Crystal record: Rb2GeSnIBr5 (Pmmm)

This crystal was modelled from Cs2PbSnBr6 (P4/mmm; itself made from CsPbBr3 by substitution) by replacing 16.7% of the Br by I in an ordered pattern, then replacing Cs by Rb, then replacing Pb by Ge.

How was it computed?
PBEsol: plane-wave DFT (GPAW), gave the structure
PET-OMat-S: machine-learned potential, relaxed for itself

Computing times, on virtual CPUs of a shared server
Method | k-points | One run
PBEsol (GPAW) | 6×6×3 | 3.6 min on 4 CPUs
PET-OMat-S | n/a | under 1 s on 1 CPU
One run is the wall time to compute the 10-atom cell from scratch, at fixed geometry with those k-points, plus any analysis of its bands, orbitals and charges, which differs between methods.

A machine-learned potential finds that this structure, once disturbed, distorts and gains at least 33 meV per atom. The formation energy's elemental references include the Br2 molecule and the I2 molecule.

Where are the atoms?
{"space_group": "Pmmm (No. 47)", "abc_angstrom": [5.61, 5.789, 11.171], "angles": [90, 90, 90], "sites": [["I", "1d", 0.5, 0, 0.5], ["Br", "2t", 0.5, 0.5, 0.2567], ["Br", "1g", 0, 0.5, 0.5], ["Br", "1b", 0.5, 0, 0], ["Br", "1e", 0, 0.5, 0], ["Sn", "1f", 0.5, 0.5, 0], ["Rb", "2q", 0, 0, 0.2529], ["Ge", "1h", 0.5, 0.5, 0.5]]}

Sn has 6 Br at 2.81 to 2.89 Å; Ge has 4 Br at 2.72 to 2.81 and 2 I at 2.89 Å.

What does the calculation predict?
Method | Formation energy (eV/atom) | Volume per atom (Å³)
PBEsol | −1.214 | 36.28
PET-OMat-S | −1.199 | 38.98

It has no band gap in PBEsol.

What is known of its stability?
At 0 K, PET-OMat-S finds it unstable, with imaginary vibration at the zone centre (down to 120i cm⁻¹).